Relaxed structures: Ag3TaTe4

In Ag3TaTe4, every Ag atom was replaced by Li, Cu or Au. Each began in the structure of Ag3TaTe4, and the atoms and the lattice relaxed within its symmetry.

Ag3TaTe4 (P-43m), relaxed in PBEsol:
{"group": "P-43m", "cell": {"a": 6.312}, "sites": [["Ag", "3c", 0, 0.5, 0.5], ["Ta", "1b", 0.5, 0.5, 0.5], ["Te", "4e", 0.2541, 0.2541, 0.2541]]}

Li3TaTe4 (P-43m), relaxed in r2SCAN:
{"group": "P-43m", "cell": {"a": 6.64}, "sites": [["Li", "3c", 0, 0.5, 0.5], ["Ta", "1b", 0.5, 0.5, 0.5], ["Te", "4e", 0.272, 0.272, 0.272]]}

Li3TaTe4 (P-43m), relaxed in PBEsol:
{"group": "P-43m", "cell": {"a": 6.523}, "sites": [["Li", "3c", 0, 0.5, 0.5], ["Ta", "1b", 0.5, 0.5, 0.5], ["Te", "4e", 0.2686, 0.2686, 0.2686]]}

Cu3TaTe4 (P-43m), relaxed in r2SCAN:
{"group": "P-43m", "cell": {"a": 5.961}, "sites": [["Cu", "3c", 0, 0.5, 0.5], ["Ta", "1b", 0.5, 0.5, 0.5], ["Te", "4e", 0.2436, 0.2436, 0.2436]]}

Au3TaTe4 (P-43m), relaxed in PBEsol:
{"group": "P-43m", "cell": {"a": 6.202}, "sites": [["Au", "3c", 0, 0.5, 0.5], ["Ta", "1b", 0.5, 0.5, 0.5], ["Te", "4e", 0.2473, 0.2473, 0.2473]]}

Au3TaTe4 (P-43m), held on the lattice of Ag3TaTe4, relaxed in r2SCAN:
{"group": "P-43m", "cell": {"a": 6.447}, "sites": [["Au", "3c", 0, 0.5, 0.5], ["Ta", "1b", 0.5, 0.5, 0.5], ["Te", "4e", 0.2581, 0.2581, 0.2581]]}

Au3TaTe4 (P-43m), held on the lattice of Ag3TaTe4, relaxed in PBEsol:
{"group": "P-43m", "cell": {"a": 6.312}, "sites": [["Au", "3c", 0, 0.5, 0.5], ["Ta", "1b", 0.5, 0.5, 0.5], ["Te", "4e", 0.253, 0.253, 0.253]]}
